Relaxed structures: CaMg5Y4

One point defect at a time was put into CaMg5Y4: Y-on-Mg antisite (site 1 of 3); Y-on-Mg antisite (site 2 of 3); Y vacancy (8-fold site). The perfect cell has 40 atoms. Its lattice was held, and the atoms relaxed.

CaMg5Y4 (P4/mmm), relaxed in PBEsol:
{"group": "P4/mmm", "cell": {"a": 3.783, "c": 19.042}, "sites": [["Ca", "1a", 0, 0, 0], ["Mg", "1d", 0.5, 0.5, 0.5], ["Mg", "2h", 0.5, 0.5, 0.1097], ["Mg", "2h", 0.5, 0.5, 0.3052], ["Y", "2g", 0, 0, 0.2089], ["Y", "2g", 0, 0, 0.4025]]}

A neutral Y-on-Mg antisite (site 1 of 3) in CaMg5Y4 (P4/mmm), 40-atom cell, relaxed in r2SCAN:
{"group": "I4/mmm", "cell": {"a": 7.671, "c": 38.606}, "sites": [["Ca", "8f", 0.25, 0.25, 0.25], ["Mg", "2a", 0, 0, 0], ["Mg", "4c", 0, 0.5, 0], ["Mg", "4e", 0, 0, 0.1008], ["Mg", "4e", 0, 0, 0.1957], ["Mg", "4e", 0, 0, 0.3035], ["Mg", "4e", 0, 0, 0.4032], ["Mg", "8g", 0, 0.5, 0.0994], ["Mg", "8g", 0, 0.5, 0.1962], ["Y", "2b", 0, 0, 0.5], ["Y", "16m", 0.2437, 0.2437, 0.0509], ["Y", "16m", 0.2486, 0.2486, 0.3529]]}

A neutral Y-on-Mg antisite (site 1 of 3) in CaMg5Y4 (P4/mmm), 40-atom cell, relaxed in PBEsol:
{"group": "I4/mmm", "cell": {"a": 7.566, "c": 38.084}, "sites": [["Ca", "8f", 0.25, 0.25, 0.25], ["Mg", "2a", 0, 0, 0], ["Mg", "4c", 0, 0.5, 0], ["Mg", "4e", 0, 0, 0.1003], ["Mg", "4e", 0, 0, 0.1955], ["Mg", "4e", 0, 0, 0.3039], ["Mg", "4e", 0, 0, 0.4029], ["Mg", "8g", 0, 0.5, 0.0991], ["Mg", "8g", 0, 0.5, 0.1959], ["Y", "2b", 0, 0, 0.5], ["Y", "16m", 0.245, 0.245, 0.0508], ["Y", "16m", 0.2487, 0.2487, 0.3533]]}

A neutral Y-on-Mg antisite (site 2 of 3) in CaMg5Y4 (P4/mmm), 40-atom cell, relaxed in r2SCAN:
{"group": "I4mm", "cell": {"a": 7.671, "c": 38.606}, "sites": [["Ca", "8c", 0.2421, 0.2421, 0.7477], ["Mg", "2a", 0, 0, 0.0007], ["Mg", "2a", 0, 0, 0.0963], ["Mg", "2a", 0, 0, 0.1978], ["Mg", "2a", 0, 0, 0.402], ["Mg", "2a", 0, 0, 0.5005], ["Mg", "2a", 0, 0, 0.598], ["Mg", "2a", 0, 0, 0.6925], ["Mg", "2a", 0, 0, 0.8048], ["Mg", "2a", 0, 0, 0.9043], ["Mg", "4b", 0, 0.5, 0.0005], ["Mg", "4b", 0, 0.5, 0.0973], ["Mg", "4b", 0, 0.5, 0.1938], ["Mg", "4b", 0, 0.5, 0.3048], ["Mg", "4b", 0, 0.5, 0.4041], ["Y", "2a", 0, 0, 0.303], ["Y", "8c", 0.2482, 0.2482, 0.8559], ["Y", "8c", 0.2487, 0.2487, 0.1453], ["Y", "8c", 0.2494, 0.2494, 0.5489], ["Y", "8c", 0.2498, 0.2498, 0.952]]}

A neutral Y-on-Mg antisite (site 2 of 3) in CaMg5Y4 (P4/mmm), 40-atom cell, relaxed in PBEsol:
{"group": "I4mm", "cell": {"a": 7.566, "c": 38.084}, "sites": [["Ca", "8c", 0.2438, 0.2438, 0.7478], ["Mg", "2a", 0, 0, 0.0009], ["Mg", "2a", 0, 0, 0.0961], ["Mg", "2a", 0, 0, 0.1967], ["Mg", "2a", 0, 0, 0.4027], ["Mg", "2a", 0, 0, 0.5003], ["Mg", "2a", 0, 0, 0.5977], ["Mg", "2a", 0, 0, 0.6926], ["Mg", "2a", 0, 0, 0.8049], ["Mg", "2a", 0, 0, 0.9043], ["Mg", "4b", 0, 0.5, 0.0005], ["Mg", "4b", 0, 0.5, 0.0971], ["Mg", "4b", 0, 0.5, 0.1936], ["Mg", "4b", 0, 0.5, 0.3049], ["Mg", "4b", 0, 0.5, 0.4043], ["Y", "2a", 0, 0, 0.3042], ["Y", "8c", 0.2488, 0.2488, 0.1448], ["Y", "8c", 0.2489, 0.2489, 0.8562], ["Y", "8c", 0.2492, 0.2492, 0.5488], ["Y", "8c", 0.2493, 0.2493, 0.9522]]}

A neutral Y vacancy (8-fold site) in CaMg5Y4 (P4/mmm), 40-atom cell, relaxed in r2SCAN:
{"group": "I4mm", "cell": {"a": 7.671, "c": 38.606}, "sites": [["Ca", "2a", 0, 0, 0.0015], ["Ca", "2a", 0, 0, 0.4979], ["Ca", "4b", 0, 0.5, 0.0002], ["Mg", "8c", 0.2301, 0.2301, 0.155], ["Mg", "8c", 0.235, 0.235, 0.248], ["Mg", "8c", 0.2391, 0.2391, 0.5549], ["Mg", "8c", 0.2471, 0.2471, 0.9452], ["Mg", "8c", 0.2473, 0.2473, 0.8471], ["Y", "2a", 0, 0, 0.0999], ["Y", "2a", 0, 0, 0.301], ["Y", "2a", 0, 0, 0.3959], ["Y", "2a", 0, 0, 0.6089], ["Y", "2a", 0, 0, 0.7014], ["Y", "2a", 0, 0, 0.7961], ["Y", "2a", 0, 0, 0.8946], ["Y", "4b", 0, 0.5, 0.1056], ["Y", "4b", 0, 0.5, 0.2014], ["Y", "4b", 0, 0.5, 0.2979], ["Y", "4b", 0, 0.5, 0.3955]]}

A neutral Y vacancy (8-fold site) in CaMg5Y4 (P4/mmm), 40-atom cell, relaxed in PBEsol:
{"group": "I4mm", "cell": {"a": 7.566, "c": 38.084}, "sites": [["Ca", "2a", 0, 0, 0.0019], ["Ca", "2a", 0, 0, 0.4976], ["Ca", "4b", 0, 0.5, 0.0001], ["Mg", "8c", 0.2294, 0.2294, 0.1555], ["Mg", "8c", 0.2335, 0.2335, 0.2477], ["Mg", "8c", 0.2384, 0.2384, 0.5552], ["Mg", "8c", 0.2464, 0.2464, 0.9449], ["Mg", "8c", 0.247, 0.247, 0.8468], ["Y", "2a", 0, 0, 0.1001], ["Y", "2a", 0, 0, 0.3013], ["Y", "2a", 0, 0, 0.3955], ["Y", "2a", 0, 0, 0.6098], ["Y", "2a", 0, 0, 0.7016], ["Y", "2a", 0, 0, 0.7959], ["Y", "2a", 0, 0, 0.894], ["Y", "4b", 0, 0.5, 0.1059], ["Y", "4b", 0, 0.5, 0.2015], ["Y", "4b", 0, 0.5, 0.2978], ["Y", "4b", 0, 0.5, 0.3951]]}
